Magnetic moments of SrCrBO4 (Ccc2)

The starting structure is that of CaGaBO4 (Ccc2), with Ga replaced by Cr, and Ca replaced by Sr.

Method
VASP relaxed the atoms and the lattice in PBE+U, with PBE PAW potentials (B, O, Cr_pv, Sr_sv), a 520 eV cutoff, Gaussian smearing of 0.05 eV, U = 3.7 eV on Cr d and 3×3×4 k-points along the computed cell's own vectors. r2SCAN was run once at that geometry, with no U, from the same starting spins. Its potential for Cr has the 3p shell in the core. The spins are collinear and spin–orbit coupling is left out, so no moment has an orbital part. An atom's moment is the part within a sphere round it, so the atoms' moments needn't add up to the cell's. In a test, such moments on V to Ni lay typically 0.2 to 0.4 μB from measured ordered moments. In a test, a search of spin orders like the one below ended with antiparallel spins for three in four known antiferromagnets, and with parallel ones for seven in eight ferromagnets.

Computing times, on virtual CPUs of a shared server
Method | k-points | Work | Runs | Total CPU time
PBE+U (VASP) | 3×3×4 | 1 cell of 28 atoms, relaxed | 8 | 5.7 h
r2SCAN (VASP) | 3×3×4 | 1 cell of 28 atoms, fixed geometry | 1 | 60 min
A total includes any relaxation, mostly from another method's geometry, and further runs for band edges, spin states, other properties or references, whose cells and meshes can differ.

The PBE+U formation energy is against the pure elements, each relaxed by the same method but with no U on Cr. It includes the fitted corrections of Wang et al. (2021) that the Materials Project uses: −0.687 eV for each O and −1.999 eV for each Cr. In a test on known compounds, such values lay typically 0.05 eV per atom from measured enthalpies, and over 0.18 in one case of ten. It doesn't show whether the crystal is stable against other compounds.

Structure
The crystal is orthorhombic (Ccc2). Its 28-atom cell in fractional coordinates:
a, b, c = 9.011, 9.011, 6.371 Å; α, β, γ = 90°, 90°, 121.38°
B 0.1367 0.3559 0.1428
B 0.6441 0.8633 0.6428
B 0.8633 0.6441 0.1428
B 0.3559 0.1367 0.6428
O 0.7095 0.9712 0.8181
O 0.5647 0.6872 0.6782
O 0.2842 0.7706 0.1163
O 0.6872 0.5647 0.1782
O 0.4353 0.3128 0.6782
O 0.0686 0.3354 0.9413
O 0.2294 0.7158 0.6163
O 0.7706 0.2842 0.6163
O 0.6646 0.9314 0.4413
O 0.0288 0.2905 0.3181
O 0.9314 0.6646 0.9413
O 0.7158 0.2294 0.1163
O 0.9712 0.7095 0.3181
O 0.2905 0.0288 0.8181
O 0.3128 0.4353 0.1782
O 0.3354 0.0686 0.4413
Cr 0.7828 0.1779 0.3678
Cr 0.1779 0.7828 0.8678
Cr 0.8221 0.2172 0.8678
Cr 0.2172 0.8221 0.3678
Sr 0.5499 0.7406 0.1015
Sr 0.2594 0.4501 0.6015
Sr 0.4501 0.2594 0.1015
Sr 0.7406 0.5499 0.6015

Spin moments in μB, in the same order of atoms:
PBE+U: 0.02 0.02 0.02 0.02 −0.02 −0.01 −0.07 −0.01 −0.01 −0.02 −0.07 −0.07 −0.02 −0.02 −0.02 −0.07 −0.02 −0.02 −0.01 −0.02 2.98 2.98 2.98 2.98 0.00 0.00 0.00 0.00
r2SCAN: 0.02 0.02 0.02 0.02 0.00 0.00 −0.06 0.00 0.00 0.00 −0.06 −0.06 0.00 0.00 0.00 −0.06 0.00 0.00 0.00 0.00 2.91 2.91 2.91 2.91 0.00 0.00 0.00 0.00

Results
Property | Method and value
Net spin moment of the 28-atom cell | PBE+U gives 12.00 μB, r2SCAN gives 11.99 μB
Formation energy | PBE+U gives −2.730 eV/atom
Volume | PBE+U gives 15.77 Å³ per atom

In PBE+U the state given has parallel spins, and a gap at the computed k-points. Its spins started with sizes of 4 μB on Cr. The crystal was first relaxed from a start with parallel spins, and two other patterns of signs were then tried at that geometry. The first state is the one given. The nearest other had antiparallel spins that cancel, and lay within 1 meV per atom of Cr of it, above or below. So small a difference leaves the true order open. The relaxation kept the symmetry of the atoms and their starting spins. Any distortions of under 0.02 Å were then averaged out.